Crystal record: Al4B2N2As3P (P1)

Al4B2N2As3P was built from Ga2BNP2 (Cm; itself made from GaP by substitution) by replacing Ga by Al, then replacing 75% of the P by As in an ordered pattern.

VASP relaxed the cell in HSE06, with PBE PAW potentials (B, N, Al, P, As), a 520 eV cutoff, Gaussian smearing of 0.1 eV, 25% exact exchange screened at 0.2 1/Å, and energies, forces and stresses corrected to twice the k-points along each axis by r2SCAN's change. A copy was also relaxed with r2SCAN (VASP).

Computing times, on virtual CPUs of a shared Intel Xeon server
Method | k-points | One run
HSE06 (VASP) | 3×3×3 | 5.6 min on 8 CPUs
r2SCAN (VASP) | 6×7×6 | 3 min on 6 CPUs
LAK (VASP) | 6×7×6 | 9.8 min on 2 CPUs
MGGAC (VASP) | 6×7×6 | 5.7 min on 2 CPUs
One run is the wall time to compute the 12-atom cell from scratch, at fixed geometry with those k-points, plus any analysis of its bands, orbitals and charges, which differs between methods. Semilocal runs correct the energies, forces and stresses of HSE06 (VASP) for a coarse k-mesh, and a single run's time leaves them out.

The formation energy's elemental references include orthorhombic P. The HSE06 k-mesh is coarse, which can put its gap about 0.05 eV off.

data_Al4B2N2As3P
_symmetry_space_group_name_H-M 'P1'
_symmetry_Int_Tables_number 1
_cell_length_a 5.949
_cell_length_b 6.042
_cell_length_c 6.043
_cell_angle_alpha 69.66
_cell_angle_beta 60.55
_cell_angle_gamma 80.77
loop_
_atom_site_label
_atom_site_fract_x
_atom_site_fract_y
_atom_site_fract_z
B1 0.9375 0.979 0.0105
B2 0.9496 0.4759 0.501
N1 0.7014 0.3849 0.5357
N2 0.6956 0.8868 0.0377
As1 0.9866 0.8507 0.3574
As2 0.9853 0.3518 0.8591
P1 0.3056 0.3897 0.2369
As3 0.3075 0.889 0.735
Al1 0.3874 0.4796 0.7982
Al2 0.3835 0.9918 0.2877
Al3 0.6857 0.0355 0.6938
Al4 0.6742 0.5352 0.1971

Property | Method and value
Band gap (eV) | HSE06 gives 0.84, r2SCAN gives 0.50
Formation energy (eV/atom) | HSE06 gives −0.540, r2SCAN gives −0.566
Volume per atom (Å³) | HSE06 gives 14.78, r2SCAN gives 14.88
Harmonic-mean electron mass (m_e) | r2SCAN gives 0.383

In HSE06 the gap is indirect. PBEsol in the program VASP disagrees on the band gap, giving 0.04 eV. Local-orbital PBEsol in the program SIESTA disagrees on the band gap, giving 0.10 eV. RPA@r2SCAN in the program VASP has no result, as it didn't converge within the allowed steps.

At 0 K, PBEsol in the program VASP finds no imaginary vibration at the zone centre.